Relaxed structures: Na3PuO4

Biaxial strain was applied to Na3PuO4 in the (001) plane. Positive strain is tensile. The atoms and the rest of the lattice relaxed, so that the only stress is the imposed one.

Na3PuO4 (Fmmm), spin-polarized, relaxed in PBE0 (doubtful: the result may have an error that comes from the set-up or the analysis):
{"group": "Fmmm", "cell": {"a": 6.635, "b": 9.605, "c": 13.212}, "sites": [["Na", "8e", 0.25, 0.25, 0], ["Na", "8f", 0.25, 0.25, 0.25], ["Na", "8i", 0, 0, 0.3817], ["O", "8d", 0.25, 0, 0.25], ["O", "8g", 0.2238, 0, 0], ["O", "16m", 0, 0.2011, 0.1271], ["Pu", "8i", 0, 0, 0.1299]]}

Na3PuO4 (Fmmm), +1.2% biaxial strain in the (001) plane, spin-polarized, relaxed in PBEsol (doubtful: the result may have an error that comes from the set-up or the analysis):
{"group": "Fmmm", "cell": {"a": 6.677, "b": 9.714, "c": 13.077}, "sites": [["Na", "8e", 0.25, 0.25, 0], ["Na", "8f", 0.25, 0.25, 0.25], ["Na", "8i", 0, 0, 0.3823], ["O", "8d", 0.25, 0, 0.25], ["O", "8g", 0.2212, 0, 0], ["O", "16m", 0, 0.2017, 0.1276], ["Pu", "8i", 0, 0, 0.131]]}

Na3PuO4 (Fmmm), +2.4% biaxial strain in the (001) plane, spin-polarized, relaxed in PBEsol (doubtful: the result may have an error that comes from the set-up or the analysis):
{"group": "Fmmm", "cell": {"a": 6.756, "b": 9.83, "c": 12.999}, "sites": [["Na", "8e", 0.25, 0.25, 0], ["Na", "8f", 0.25, 0.25, 0.25], ["Na", "8i", 0, 0, 0.3825], ["O", "8d", 0.25, 0, 0.25], ["O", "8g", 0.2202, 0, 0], ["O", "16m", 0, 0.1995, 0.1279], ["Pu", "8i", 0, 0, 0.1314]]}

Na3PuO4 (Fmmm), +2.4% biaxial strain in the (001) plane, spin-polarized, relaxed in PBE0 (doubtful: the result may have an error that comes from the set-up or the analysis):
{"group": "Fmmm", "cell": {"a": 6.795, "b": 9.833, "c": 13.06}, "sites": [["Na", "8e", 0.25, 0.25, 0], ["Na", "8f", 0.25, 0.25, 0.25], ["Na", "8i", 0, 0, 0.382], ["O", "8d", 0.25, 0, 0.25], ["O", "8g", 0.2216, 0, 0], ["O", "16m", 0, 0.1969, 0.1277], ["Pu", "8i", 0, 0, 0.1305]]}

Na3PuO4 (Fmmm), +3.6% biaxial strain in the (001) plane, spin-polarized, relaxed in PBEsol (doubtful: the result may have an error that comes from the set-up or the analysis):
{"group": "Fmmm", "cell": {"a": 6.835, "b": 9.945, "c": 12.926}, "sites": [["Na", "8e", 0.25, 0.25, 0], ["Na", "8f", 0.25, 0.25, 0.25], ["Na", "8i", 0, 0, 0.3826], ["O", "8d", 0.25, 0, 0.25], ["O", "8g", 0.2191, 0, 0], ["O", "16m", 0, 0.1974, 0.1282], ["Pu", "8i", 0, 0, 0.1317]]}

Na3PuO4 (Fmmm), +3.6% biaxial strain in the (001) plane, spin-polarized, relaxed in PBE0 (doubtful: the result may have an error that comes from the set-up or the analysis):
{"group": "Fmmm", "cell": {"a": 6.874, "b": 9.948, "c": 12.993}, "sites": [["Na", "8e", 0.25, 0.25, 0], ["Na", "8f", 0.25, 0.25, 0.25], ["Na", "8i", 0, 0, 0.3821], ["O", "8d", 0.25, 0, 0.25], ["O", "8g", 0.2204, 0, 0], ["O", "16m", 0, 0.1947, 0.1281], ["Pu", "8i", 0, 0, 0.1308]]}

Na3PuO4 (Fmmm), +3.6% biaxial strain in the (001) plane, other dimensions held, spin-polarized, relaxed in PBEsol (doubtful: the result may have an error that comes from the set-up or the analysis):
{"group": "Fmmm", "cell": {"a": 6.835, "b": 9.945, "c": 13.162}, "sites": [["Na", "8e", 0.25, 0.25, 0], ["Na", "8f", 0.25, 0.25, 0.25], ["Na", "8i", 0, 0, 0.3813], ["O", "8d", 0.25, 0, 0.25], ["O", "8g", 0.2174, 0, 0], ["O", "16m", 0, 0.197, 0.1281], ["Pu", "8i", 0, 0, 0.1311]]}

Na3PuO4 (Fmmm), +3.6% biaxial strain in the (001) plane, other dimensions held, spin-polarized, relaxed in PBE0 (doubtful: the result may have an error that comes from the set-up or the analysis):
{"group": "Fmmm", "cell": {"a": 6.874, "b": 9.948, "c": 13.213}, "sites": [["Na", "8e", 0.25, 0.25, 0], ["Na", "8f", 0.25, 0.25, 0.25], ["Na", "8i", 0, 0, 0.3807], ["O", "8d", 0.25, 0, 0.25], ["O", "8g", 0.2189, 0, 0], ["O", "16m", 0, 0.1944, 0.1278], ["Pu", "8i", 0, 0, 0.1303]]}
